Crystal record: ZnCd3As4O14 (C2)

ZnCd3As4O14 was modelled from Zn2V2O7 (C2/c) by replacing V by As, then replacing 75% of the Zn by Cd in an ordered pattern.

How was it computed?
Structure relaxed by r2SCAN in our DFT code. Relaxed separately: the hybrid HSE06 (our DFT code).

Computing times, on virtual CPUs of a shared Intel Xeon server
Method | k-points | One run
r2SCAN (our DFT code) | 4×4×2 | 3.5 min on 1 CPU
HSE06 (our DFT code) | 3×3×2 | 4.4 min on 2 CPUs
HISS+SOC (our DFT code) | 3×3×2 | 6.6 min on 16 CPUs
One run is the wall time to compute the 22-atom cell from scratch, at fixed geometry with those k-points, plus any analysis of its bands, orbitals and charges, which differs between methods. Semilocal runs correct the energies, forces and stresses of HSE06 (our DFT code) and HISS+SOC (our DFT code) for a coarse k-mesh, and a single run's time leaves them out.

An atom moved by 1.1 Å as the cell relaxed, so its bonds may not be those that it was built with. The HSE06 k-mesh is coarse, which can put its gap about 0.1 eV off.

Where are the atoms?
data_ZnCd3As4O14
_symmetry_space_group_name_H-M 'C2'
_symmetry_Int_Tables_number 5
_cell_length_a 6.896
_cell_length_b 8.896
_cell_length_c 9.669
_cell_angle_alpha 90
_cell_angle_beta 101.78
_cell_angle_gamma 90
loop_
_atom_site_label
_atom_site_fract_x
_atom_site_fract_y
_atom_site_fract_z
O1 0.0075 0.953 0.2656
O2 0.2055 0.1645 0.6065
O3 0.2448 0.3504 0.3981
O4 0.2244 0.1559 0.1226
O5 0.246 0.8447 0.1126
O6 0.125 0.5108 0.1451
O7 0.3951 0.0012 0.3651
As1 0.2219 0.0034 0.697
As2 0.2283 0.996 0.2131
Cd1 0 0.702 0
Cd2 0 0.3114 0
Cd3 0 0.7084 0.5
Zn1 0 0.3185 0.5

What is known of its stability?
At 0 K, r2SCAN finds no imaginary vibration at the zone centre.

What does the calculation predict?
Band gap (eV): r2SCAN gives 2.61, HSE06 gives 3.84
Formation energy (eV/atom): r2SCAN gives −1.435, HSE06 gives −1.338
Volume per atom (Å³): r2SCAN gives 13.20, HSE06 gives 13.32

In r2SCAN the gap is direct; the valence edge is mainly O p; the conduction edge is mainly Cd s, O s and As s. In VASP, PBEsol gives a band gap of 1.68 eV (while in our DFT code it gives 1.83 eV). The hybrid HISS+SOC in our DFT code disagrees on the band gap, giving 5.05 eV.